Computed properties of BiSbTe4 (C2/m)

BiSbTe4 was derived from BiNbTe4 (P21/m; itself made from MoTe2 by substitution) by replacing Nb by Sb.

Method
We optimised the atoms and lattice with plane-wave r2SCAN in VASP, keeping the symmetry. We then ran PBE (GPAW) on the result. For comparison we relaxed it with PBEsol (VASP) and the machine-learned potential PET-MAD-S 1.6.

Computing times, on virtual CPUs of a shared server
Method | k-points | One run
r2SCAN (VASP) | 5×9×2 | not given
r2SCAN (GPAW) | 5×9×2 | 9.1 min on 8 CPUs
PBEsol (VASP) | 5×9×2 | not given
PBE (GPAW) | 5×9×2 | 7.2 min on 4 CPUs
PET-MAD-S 1.6 | n/a | under 1 s on 1 CPU
One run is the wall time to compute the 12-atom cell from scratch, at fixed geometry with those k-points, plus any analysis of its bands, orbitals and charges, which differs between methods.

The cell's proportions changed by 50% as it relaxed. The density of states is a broadened average over interpolated bands, and can be 20% or more from the value at the Fermi level itself.

Structure
The crystal is monoclinic (C2/m). Its 12-atom cell in extended XYZ format, in Å:
12
Lattice="7.1331 0 0.2043 0 4.5985 0 -0.2243 0 12.0824" pbc="T T T"
Sb 5.238 1.15 6.194
Sb 1.671 3.449 6.092
Te 2.645 3.449 10.302
Te 4.264 1.15 1.985
Te 6.212 1.15 10.404
Te 0.697 3.449 1.882
Te 2.639 1.15 7.874
Te 4.27 3.449 4.413
Te 6.205 3.449 7.976
Te 0.703 1.15 4.31
Bi 5.35 3.449 0.153
Bi 1.783 1.15 0.051

Properties
Property | Method and value
Formation energy (eV/atom) | r2SCAN gives −0.055, PBEsol gives −0.062, PET-MAD-S 1.6 gives −0.070
Volume per atom (Å³) | r2SCAN gives 33.04, PBEsol gives 31.32, PET-MAD-S 1.6 gives 33.43
Density of states within 0.4 eV of E_F (states/eV per atom) | r2SCAN gives 0.57, PBEsol gives 0.52, PBE gives 0.62

It has no band gap in r2SCAN, and the states at the Fermi level are mainly Te p.

Stability
At 0 K, PET-MAD-S 1.6 finds it unstable against strain.